Relaxed structures: CaFe2As2

Films of CaFe2As2 with (100) faces were cut to different thicknesses. Each has the bulk's composition, and bare surfaces. Indices refer to the conventional cell of the ordered crystal (I4/mmm). The in-plane lattice was held at the bulk's, and all atoms relaxed.

CaFe2As2 (I4/mmm), relaxed in PBEsol (GPAW):
{"group": "I4/mmm", "cell": {"a": 3.948, "c": 10.208}, "sites": [["As", "4e", 0, 0, 0.1361], ["Ca", "2b", 0, 0, 0.5], ["Fe", "4d", 0, 0.5, 0.25]]}

The (100) surface of CaFe2As2 (I4/mmm), 3.9 Å film, relaxed in PBEsol (GPAW) (doubtful):
10
Lattice="10.208 0 0 0 3.9475 0 0 0 14.9683" pbc="T T F"
As 3.594 1.974 6.065
As 6.614 1.974 6.065
Ca 0 1.974 6.83
Fe 2.663 0 6.924
Fe 7.545 0 6.924
Fe 2.441 1.974 8.044
Fe 7.767 1.974 8.044
Ca 5.104 0 8.138
As 1.51 0 8.903
As 8.698 0 8.903

The (100) surface of CaFe2As2 (I4/mmm), 5.9 Å film, relaxed in PBEsol (GPAW) (doubtful):
15
Lattice="10.208 0 0 0 3.9475 0 0 0 16.9365" pbc="T T F"
As 3.669 1.974 6.403
As 6.539 1.974 6.403
Ca 0 1.974 6.452
Fe 2.635 0 6.676
Fe 7.573 0 6.676
As 1.332 0 8.468
Ca 5.104 0 8.468
As 8.876 0 8.468
Fe 2.557 1.974 8.468
Fe 7.651 1.974 8.468
Fe 2.635 0 10.261
Fe 7.573 0 10.261
Ca 0 1.974 10.484
As 3.669 1.974 10.533
As 6.539 1.974 10.533

The (100) surface of CaFe2As2 (I4/mmm), 7.9 Å film, relaxed in PBEsol (GPAW) (doubtful):
20
Lattice="10.208 0 0 0 3.9475 0 0 0 18.9048" pbc="T T F"
As 3.631 1.974 6.353
As 6.577 1.974 6.353
Ca 0 1.974 6.506
Fe 2.585 0 6.669
Fe 7.623 0 6.669
Ca 5.104 0 8.278
Fe 2.547 1.974 8.429
Fe 7.661 1.974 8.429
As 1.357 0 8.539
As 8.851 0 8.539
As 3.747 1.974 10.366
As 6.461 1.974 10.366
Fe 2.557 0 10.476
Fe 7.651 0 10.476
Ca 0 1.974 10.626
Fe 2.519 1.974 12.236
Fe 7.689 1.974 12.236
Ca 5.104 0 12.399
As 1.473 0 12.551
As 8.735 0 12.551
